MnMoFe2As4 (Pm)

This crystal was derived from CrFeAs2 (Pmn21) by replacing 50% of the Cr by Mo in an ordered pattern, then replacing Cr by Mn.

The DFT code relaxed the cell in r2SCAN, with the DFT code's soft PAW datasets, plane waves to 500 eV, Gaussian smearing of 0.1 eV. A copy was also relaxed with the hybrid HSE06 and PBEsol.

Computing times, on virtual CPUs of a shared AMD EPYC server
Method | k-points | One run
r2SCAN | 11×7×6 | 2.8 min on 2 CPUs
PBEsol | 11×7×6 | 3.2 min on 1 CPU
HISS | 9×6×5 | 3.3 min on 12 CPUs
HSE06 | 9×6×5 | 2.6 min on 12 CPUs
PBEsol+DMFT (w2dynamics) | 10×6×6 | not given
One run is the wall time to compute the 8-atom cell from scratch, at fixed geometry with those k-points, plus any analysis of its bands, orbitals and charges, which differs between methods. DMFT's k-points and times are for primitive cells, which can have fewer atoms, and one run covers its bands and all the iterations of its loop.

r2SCAN tends to overstate a metal's moments. The formation energy's elemental references include antiferromagnetic fcc Mn. HSE06 tends to make a metal's bands too wide and its moments too large, so a GGA is often nearer to measurement. The density of states is a broadened average over interpolated bands, and can be 20% or more from the value at the Fermi level itself. Bulk MnMoFe2As4 was computed with parallel spins. At its relaxed geometry under PBEsol, the lower of two antiparallel starts ends within 15 meV per magnetic atom, so the true order is left open. That test may not hold for r2SCAN, which finds much larger moments.

The crystal is monoclinic (Pm). Its primitive cell in POSCAR format:
MnMoFe2As4
1.0
3.4439 0 0
0 5.7825 -0.0254
0 -0.0263 6.2369
Mo Mn Fe As
1 1 2 4
Direct
0 0.2484 0.9873
0.5 0.7634 0.4955
0 0.7376 0.1173
0.5 0.2486 0.6136
0 0.0609 0.3721
0.5 0.9408 0.888
0 0.5435 0.712
0.5 0.4567 0.2291

Property | r2SCAN | HSE06 | PBEsol
Formation energy (eV/atom) | −0.198 | −0.200 | −0.253
Spin moment per atom (μB) | 1.01 | 1.13 | 0.54
Volume per atom (Å³) | 15.53 | 16.24 | 13.98
Density of states at E_F (states/eV per atom) | 0.42 | 0.24 | 0.76

It has no band gap in r2SCAN, and the states at the Fermi level are mainly Fe d, As p and Mo d. It has none in HISS or HSE06 either. Dynamical mean-field theory (PBEsol+DMFT in w2dynamics; U = 6.6 eV and J = 0.82 eV on Fe d; U = 6 eV and J = 0.76 eV on Mn d; U = 3.2 eV and J = 0.53 eV on Mo d; a static U of 2 eV on As p) describes the paramagnet at 600 K. Such results depend on U and J, and some true Mott insulators stay metals. The paramagnet is a bad metal, in which d electrons of Mn scatter too strongly to form quasiparticles, so it has no mass enhancement. It has unscreened d moments of up to 2.8 μB.

At 0 K, the machine-learned potential PET-OMat-S finds no imaginary vibration in a supercell of 16 atoms.